Relaxed structures: PdSbF6

In PdSbF6, one Sb atom in 4 was replaced by Pb or Bi. All runs used one cell of 32 atoms, in which the atoms and the lattice relaxed.

Pb substituting for Sb in PdSbF6 (Fm-3m), 1 in 4, relaxed in r2SCAN:
{"group": "Pm-3m", "cell": {"a": 8.52}, "sites": [["F", "6e", 0, 0, 0.2757], ["F", "6f", 0.2254, 0.5, 0.5], ["F", "12h", 0, 0.2241, 0.5], ["Pb", "1b", 0.5, 0.5, 0.5], ["Pd", "1a", 0, 0, 0], ["Pd", "3c", 0, 0.5, 0.5], ["Sb", "3d", 0, 0, 0.5]]}

Pb substituting for Sb in PdSbF6 (Fm-3m), 1 in 4, relaxed in PBEsol:
{"group": "Pm-3m", "cell": {"a": 8.422}, "sites": [["F", "6e", 0, 0, 0.2668], ["F", "6f", 0.2274, 0.5, 0.5], ["F", "12h", 0, 0.2323, 0.5], ["Pb", "1b", 0.5, 0.5, 0.5], ["Pd", "1a", 0, 0, 0], ["Pd", "3c", 0, 0.5, 0.5], ["Sb", "3d", 0, 0, 0.5]]}

Bi substituting for Sb in PdSbF6 (Fm-3m), 1 in 4, relaxed in r2SCAN:
{"group": "Pm-3m", "cell": {"a": 8.478}, "sites": [["Bi", "1b", 0.5, 0.5, 0.5], ["F", "6e", 0, 0, 0.2737], ["F", "6f", 0.2352, 0.5, 0.5], ["F", "12h", 0, 0.2254, 0.5], ["Pd", "1a", 0, 0, 0], ["Pd", "3c", 0, 0.5, 0.5], ["Sb", "3d", 0, 0, 0.5]]}

Bi substituting for Sb in PdSbF6 (Fm-3m), 1 in 4, relaxed in PBEsol:
{"group": "Pm-3m", "cell": {"a": 8.384}, "sites": [["Bi", "1b", 0.5, 0.5, 0.5], ["F", "6e", 0, 0, 0.263], ["F", "6f", 0.2354, 0.5, 0.5], ["F", "12h", 0, 0.2355, 0.5], ["Pd", "1a", 0, 0, 0], ["Pd", "3c", 0, 0.5, 0.5], ["Sb", "3d", 0, 0, 0.5]]}
